Relaxed structures: TaVNb2O10

Hydrostatic pressure was applied to TaVNb2O10. The atoms and the lattice relaxed at each pressure.

TaVNb2O10 (Cm), unstable to distortion according to a learned potential, relaxed in r2SCAN (VASP) (doubtful: the cells may differ in a second way, such as a distortion that only some of them made, so their differences needn't come from the stated change):
{"group": "Cm", "cell": {"a": 7.659, "b": 7.49, "c": 6.703, "beta": 104.79}, "sites": [["Nb", "2a", 0.1724, 0.5, 0.2166], ["Nb", "2a", 0.3251, 0, 0.8178], ["O", "2a", 0.0956, 0, 0.8645], ["O", "2a", 0.1055, 0.5, 0.881], ["O", "2a", 0.2154, 0, 0.4873], ["O", "2a", 0.228, 0.5, 0.5014], ["O", "2a", 0.4044, 0, 0.1319], ["O", "2a", 0.4125, 0.5, 0.1355], ["O", "4b", 0.1772, 0.2389, 0.1972], ["O", "4b", 0.3466, 0.2459, 0.7686], ["Ta", "2a", 0.3282, 0.5, 0.8001], ["V", "2a", 0.1653, 0, 0.2322]]}

TaVNb2O10 (Cm), at 2.5 GPa, relaxed in r2SCAN (VASP) (doubtful: the cells may differ in a second way, such as a distortion that only some of them made, so their differences needn't come from the stated change):
{"group": "Cm", "cell": {"a": 7.57, "b": 7.47, "c": 6.811, "beta": 109.89}, "sites": [["Nb", "2a", 0.1946, 0.5, 0.2214], ["Nb", "2a", 0.3153, 0, 0.8029], ["O", "2a", 0.0826, 0.5, 0.8781], ["O", "2a", 0.0861, 0, 0.8802], ["O", "2a", 0.2794, 0, 0.4896], ["O", "2a", 0.2877, 0.5, 0.5063], ["O", "2a", 0.4109, 0, 0.1348], ["O", "2a", 0.417, 0.5, 0.1341], ["O", "4b", 0.1802, 0.239, 0.1984], ["O", "4b", 0.2726, 0.2487, 0.7615], ["Ta", "2a", 0.3218, 0.5, 0.806], ["V", "2a", 0.199, 0, 0.2267]]}

TaVNb2O10 (Cm), at 2.5 GPa, relaxed in PBEsol (GPAW):
{"group": "Cm", "cell": {"a": 7.575, "b": 7.444, "c": 6.792, "beta": 109.96}, "sites": [["Nb", "2a", 0.1944, 0.5, 0.221], ["Nb", "2a", 0.3172, 0, 0.8093], ["O", "2a", 0.0831, 0.5, 0.877], ["O", "2a", 0.0854, 0, 0.8778], ["O", "2a", 0.2775, 0, 0.4904], ["O", "2a", 0.2825, 0.5, 0.5044], ["O", "2a", 0.4126, 0, 0.1343], ["O", "2a", 0.4174, 0.5, 0.1355], ["O", "4b", 0.1815, 0.2395, 0.1966], ["O", "4b", 0.2736, 0.2475, 0.7602], ["Ta", "2a", 0.3218, 0.5, 0.8072], ["V", "2a", 0.1979, 0, 0.2295]]}

TaVNb2O10 (Cm), at 5 GPa, relaxed in r2SCAN (VASP) (doubtful: the cells may differ in a second way, such as a distortion that only some of them made, so their differences needn't come from the stated change):
{"group": "Cm", "cell": {"a": 7.502, "b": 7.401, "c": 6.811, "beta": 111.44}, "sites": [["Nb", "2a", 0.2032, 0.5, 0.2262], ["Nb", "2a", 0.3069, 0, 0.7943], ["O", "2a", 0.0773, 0.5, 0.8812], ["O", "2a", 0.0863, 0, 0.891], ["O", "2a", 0.2931, 0, 0.4936], ["O", "2a", 0.3148, 0.5, 0.5142], ["O", "2a", 0.4133, 0, 0.1375], ["O", "2a", 0.4177, 0.5, 0.131], ["O", "4b", 0.1806, 0.2401, 0.2033], ["O", "4b", 0.2515, 0.2498, 0.7479], ["Ta", "2a", 0.3154, 0.5, 0.8029], ["V", "2a", 0.2079, 0, 0.2256]]}

TaVNb2O10 (Cm), at 5 GPa, relaxed in PBEsol (GPAW):
{"group": "Cm", "cell": {"a": 7.509, "b": 7.376, "c": 6.787, "beta": 111.34}, "sites": [["Nb", "2a", 0.2024, 0.5, 0.2251], ["Nb", "2a", 0.3097, 0, 0.8015], ["O", "2a", 0.0785, 0.5, 0.8799], ["O", "2a", 0.0856, 0, 0.888], ["O", "2a", 0.2926, 0, 0.4943], ["O", "2a", 0.3074, 0.5, 0.5114], ["O", "2a", 0.4139, 0, 0.1359], ["O", "2a", 0.4182, 0.5, 0.1333], ["O", "4b", 0.1801, 0.2405, 0.2006], ["O", "4b", 0.254, 0.2483, 0.748], ["Ta", "2a", 0.3161, 0.5, 0.8046], ["V", "2a", 0.2073, 0, 0.2288]]}

TaVNb2O10 (Cm), at 10 GPa, relaxed in r2SCAN (VASP):
{"group": "Cm", "cell": {"a": 7.393, "b": 7.194, "c": 7.126, "beta": 120.41}, "sites": [["Nb", "2a", 0.2289, 0.5, 0.2345], ["Nb", "2a", 0.2701, 0, 0.7859], ["O", "2a", 0.0632, 0.5, 0.8844], ["O", "2a", 0.0783, 0, 0.908], ["O", "2a", 0.2582, 0, 0.4929], ["O", "2a", 0.3074, 0.5, 0.5256], ["O", "2a", 0.4332, 0.5, 0.1176], ["O", "2a", 0.4356, 0, 0.1246], ["O", "4b", 0.1857, 0.2501, 0.7112], ["O", "4b", 0.2773, 0.2387, 0.2413], ["Ta", "2a", 0.2796, 0.5, 0.7855], ["V", "2a", 0.2197, 0, 0.236]]}

TaVNb2O10 (Cm), at 10 GPa, relaxed in PBEsol (GPAW):
{"group": "Cm", "cell": {"a": 7.377, "b": 7.13, "c": 7.127, "beta": 121.03}, "sites": [["Nb", "2a", 0.231, 0.5, 0.2349], ["Nb", "2a", 0.2682, 0, 0.7861], ["O", "2a", 0.0619, 0.5, 0.8843], ["O", "2a", 0.0781, 0, 0.9087], ["O", "2a", 0.2557, 0, 0.4929], ["O", "2a", 0.304, 0.5, 0.5243], ["O", "2a", 0.4329, 0.5, 0.1162], ["O", "2a", 0.4371, 0, 0.1231], ["O", "4b", 0.1787, 0.249, 0.7065], ["O", "4b", 0.2872, 0.2392, 0.247], ["Ta", "2a", 0.2769, 0.5, 0.7841], ["V", "2a", 0.2222, 0, 0.2384]]}
